Relaxed structures: Ga2AlN3

In Ga2AlN3, every N atom was replaced by P, As or Sb. Each began in the structure of Ga2AlN3, and the atoms and the lattice relaxed within its symmetry.

Ga2AlN3 (Cm), relaxed in AM05 (SIESTA):
{"group": "Cm", "cell": {"a": 16.448, "b": 3.166, "c": 5.146, "beta": 90.03}, "sites": [["Al", "2a", 0.0547, 0.5, 0.5025], ["Al", "2a", 0.39, 0.5, 0.5026], ["Ga", "2a", 0.1103, 0, 0.0003], ["Ga", "2a", 0.222, 0, 0.501], ["Ga", "2a", 0.2785, 0.5, 0.0002], ["Ga", "2a", 0.4445, 0, 0.0009], ["N", "2a", 0.0554, 0.5, 0.1322], ["N", "2a", 0.1083, 0, 0.6185], ["N", "2a", 0.222, 0, 0.1214], ["N", "2a", 0.2805, 0.5, 0.6205], ["N", "2a", 0.3893, 0.5, 0.1322], ["N", "2a", 0.4444, 0, 0.6175]]}

Ga2AlP3 (Cm), relaxed in AM05 (SIESTA):
{"group": "Cm", "cell": {"a": 20.094, "b": 3.869, "c": 6.366, "beta": 90.01}, "sites": [["Al", "2a", 0.1111, 0, 0.4996], ["Al", "2a", 0.4443, 0, 0.4997], ["Ga", "2a", 0.0556, 0.5, 0.0005], ["Ga", "2a", 0.2223, 0, 0.0009], ["Ga", "2a", 0.2778, 0.5, 0.5004], ["Ga", "2a", 0.3888, 0.5, 0.0011], ["P", "2a", 0.0556, 0.5, 0.3746], ["P", "2a", 0.1112, 0, 0.8743], ["P", "2a", 0.2223, 0, 0.3749], ["P", "2a", 0.2778, 0.5, 0.8747], ["P", "2a", 0.3888, 0.5, 0.375], ["P", "2a", 0.4444, 0, 0.8744]]}

Ga2AlAs3 (Cm), relaxed in PBEsol (VASP):
{"group": "Cm", "cell": {"a": 20.763, "b": 4.0, "c": 6.584, "beta": 90.01}, "sites": [["Al", "2a", 0.0557, 0.5, 0.5003], ["Al", "2a", 0.3889, 0.5, 0.5005], ["As", "2a", 0.0556, 0.5, 0.1253], ["As", "2a", 0.1113, 0, 0.6253], ["As", "2a", 0.2222, 0, 0.1254], ["As", "2a", 0.2776, 0.5, 0.6253], ["As", "2a", 0.3889, 0.5, 0.1255], ["As", "2a", 0.4444, 0, 0.6257], ["Ga", "2a", 0.1112, 0, 0.9988], ["Ga", "2a", 0.2222, 0, 0.4996], ["Ga", "2a", 0.2776, 0.5, 0.9991], ["Ga", "2a", 0.4444, 0, 0.9992]]}

Ga2AlAs3 (Cm), relaxed in AM05 (SIESTA):
{"group": "Cm", "cell": {"a": 20.933, "b": 4.032, "c": 6.628, "beta": 90.0}, "sites": [["Al", "2a", 0.111, 0, 0.4993], ["Al", "2a", 0.4444, 0, 0.4995], ["As", "2a", 0.0556, 0.5, 0.3751], ["As", "2a", 0.1111, 0, 0.8739], ["As", "2a", 0.2221, 0, 0.3751], ["As", "2a", 0.2778, 0.5, 0.8747], ["As", "2a", 0.389, 0.5, 0.3754], ["As", "2a", 0.4444, 0, 0.8742], ["Ga", "2a", 0.0556, 0.5, 0.0009], ["Ga", "2a", 0.2223, 0, 0.0008], ["Ga", "2a", 0.2779, 0.5, 0.4999], ["Ga", "2a", 0.3889, 0.5, 0.0012]]}

Ga2AlSb3 (Cm), relaxed in AM05 (SIESTA):
{"group": "Cm", "cell": {"a": 22.608, "b": 4.356, "c": 7.161, "beta": 90.0}, "sites": [["Al", "2a", 0.1112, 0, 0.4998], ["Al", "2a", 0.4442, 0, 0.5001], ["Ga", "2a", 0.0556, 0.5, 0.0006], ["Ga", "2a", 0.2224, 0, 0.0006], ["Ga", "2a", 0.2778, 0.5, 0.4999], ["Ga", "2a", 0.3888, 0.5, 0.0009], ["Sb", "2a", 0.0556, 0.5, 0.3741], ["Sb", "2a", 0.1112, 0, 0.8753], ["Sb", "2a", 0.2226, 0, 0.3745], ["Sb", "2a", 0.2777, 0.5, 0.8742], ["Sb", "2a", 0.3886, 0.5, 0.3745], ["Sb", "2a", 0.4444, 0, 0.8755]]}
